Relaxed structures: LaHfP2

One point defect at a time was put into LaHfP2: Hf vacancy; P interstitial; B interstitial. The perfect cell has 28 atoms. Its lattice was held, and the atoms relaxed.

A neutral Hf vacancy in LaHfP2 (R-3m), 28-atom cell, relaxed in r2SCAN (VASP):
{"group": "R-3", "cell": {"a": 10.365, "c": 19.825}, "sites": [["Hf", "18f", 0.0487, 0.8075, 0.6668], ["La", "3b", 0, 0, 0.5], ["La", "18f", 0.0507, 0.8153, 0.163], ["P", "6c", 0, 0, 0.2618], ["P", "18f", 0.0471, 0.8093, 0.405], ["P", "18f", 0.0515, 0.8008, 0.9276]]}

A neutral Hf vacancy in LaHfP2 (R-3m), 28-atom cell, relaxed in PBEsol (Quantum ESPRESSO):
{"group": "R-3", "cell": {"a": 10.261, "c": 19.619}, "sites": [["Hf", "18f", 0.0484, 0.8085, 0.6667], ["La", "3b", 0, 0, 0.5], ["La", "18f", 0.05, 0.8141, 0.1637], ["P", "6c", 0, 0, 0.2612], ["P", "18f", 0.0476, 0.8094, 0.4055], ["P", "18f", 0.0502, 0.8033, 0.9283]]}

A neutral P interstitial in LaHfP2 (R-3m), 28-atom cell, relaxed in r2SCAN (VASP):
{"group": "R3", "cell": {"a": 10.365, "c": 19.825}, "sites": [["Hf", "3a", 0, 0, 0.6505], ["Hf", "9b", 0.0459, 0.8073, 0.3178], ["Hf", "9b", 0.129, 0.4085, 0.6503], ["La", "3a", 0, 0, 0.1548], ["La", "9b", 0.0481, 0.8091, 0.8176], ["La", "9b", 0.1434, 0.429, 0.1496], ["P", "3a", 0, 0, 0.017], ["P", "3a", 0, 0, 0.3879], ["P", "3a", 0, 0, 0.9093], ["P", "9b", 0.0452, 0.8109, 0.5779], ["P", "9b", 0.0504, 0.7962, 0.0575], ["P", "9b", 0.1423, 0.4298, 0.9124], ["P", "9b", 0.1483, 0.4306, 0.3899]]}

A neutral P interstitial in LaHfP2 (R-3m), 28-atom cell, relaxed in PBEsol (Quantum ESPRESSO):
{"group": "R3", "cell": {"a": 10.261, "c": 19.619}, "sites": [["Hf", "3a", 0, 0, 0.65], ["Hf", "9b", 0.0463, 0.8071, 0.3174], ["Hf", "9b", 0.1267, 0.4046, 0.6497], ["La", "3a", 0, 0, 0.1575], ["La", "9b", 0.0493, 0.8095, 0.8178], ["La", "9b", 0.1433, 0.429, 0.1491], ["P", "3a", 0, 0, 0.0204], ["P", "3a", 0, 0, 0.388], ["P", "3a", 0, 0, 0.9109], ["P", "9b", 0.0445, 0.8108, 0.5767], ["P", "9b", 0.049, 0.8, 0.0569], ["P", "9b", 0.1415, 0.4293, 0.9123], ["P", "9b", 0.1501, 0.4313, 0.3908]]}

A neutral B interstitial in LaHfP2 (R-3m), 28-atom cell, relaxed in r2SCAN (VASP):
29
Lattice="-1.9588 -5.6545 6.6083 5.8763 1.1309 6.6083 -3.9175 4.5236 6.6083" pbc="T T T"
La -0.037 0.036 0.099
P -0.056 -0.034 4.705
La -0.016 -2.294 6.614
La 1.909 1.059 6.556
La -1.909 1.145 6.668
P 1.942 -1.245 8.437
P -0.019 -4.528 8.546
P -1.976 -1.145 8.503
P -3.882 2.263 8.508
P 0.182 2.256 8.617
P 3.717 2.271 8.59
B 1.951 1.597 9.378
Hf -1.994 -3.385 9.949
Hf 1.927 -3.357 9.929
Hf 0.023 -0.124 9.893
Hf 3.89 -0.104 9.882
Hf -3.878 0.039 9.949
Hf -1.966 3.384 9.952
Hf 1.995 3.807 10.054
P -1.912 1.122 11.349
P 1.979 1.194 11.275
P -0.028 -2.284 11.375
P 3.906 -2.273 11.363
P -3.868 -2.176 11.447
P -0.032 4.587 11.377
La 1.943 -1.127 13.227
La 0.021 2.293 13.224
La -1.938 -1.111 13.279
P 0.024 0.126 15.093

A neutral B interstitial in LaHfP2 (R-3m), 28-atom cell, relaxed in PBEsol (Quantum ESPRESSO):
29
Lattice="-1.9391 -5.5977 6.5396 5.8173 1.1195 6.5396 -3.8782 4.4781 6.5396" pbc="T T T"
La -0.038 0.038 0.094
P -0.056 -0.036 4.663
La -0.012 -2.268 6.547
La 1.885 1.052 6.483
La -1.888 1.135 6.596
P 1.925 -1.218 8.339
P -1.961 -1.135 8.402
P -3.838 2.239 8.407
P -0.021 -4.479 8.452
P 0.174 2.237 8.523
P 3.683 2.249 8.491
B 1.933 1.534 9.253
Hf -1.98 -3.348 9.847
Hf 1.912 -3.315 9.828
Hf 0.008 -0.127 9.8
Hf 3.865 -0.114 9.783
Hf -3.84 0.037 9.848
Hf -1.941 3.348 9.849
Hf 1.974 3.761 9.948
P -1.89 1.11 11.245
P 1.961 1.196 11.162
P -0.032 -2.263 11.272
P 3.869 -2.253 11.262
P -3.828 -2.154 11.342
P -0.033 4.543 11.266
La -1.918 -1.095 13.149
La 1.92 -1.108 13.087
La 0.023 2.278 13.083
P 0.024 0.131 14.927
